Relaxed structures: Cd3Zn3C2Te2

In Cd3Zn3C2Te2, every Te atom was replaced by S or Se. Each began in the structure of Cd3Zn3C2Te2, and the atoms and the lattice relaxed within its symmetry.

Cd3Zn3C2Te2 (Cmm2), relaxed in PBE (GPAW):
{"group": "Cmm2", "cell": {"a": 7.224, "b": 8.286, "c": 6.878}, "sites": [["C", "4e", 0, 0.2366, 0.2176], ["Cd", "2b", 0, 0.5, 0.2377], ["Cd", "4c", 0.25, 0.25, 0.4749], ["Te", "4d", 0.2499, 0, 0.7731], ["Zn", "2a", 0, 0, 0.2329], ["Zn", "4c", 0.25, 0.25, 0.0491]]}

Cd3Zn3C2Se2 (Cmm2), held on the lattice of Cd3Zn3C2Te2, relaxed in PBE (GPAW):
{"group": "Cmm2", "cell": {"a": 7.22, "b": 8.288, "c": 6.879}, "sites": [["C", "4e", 0, 0.2368, 0.779], ["Cd", "2b", 0, 0.5, 0.7848], ["Cd", "4c", 0.25, 0.25, 0.5048], ["Se", "4d", 0.2487, 0, 0.2218], ["Zn", "2a", 0, 0, 0.7847], ["Zn", "4c", 0.25, 0.25, 0.9597]]}
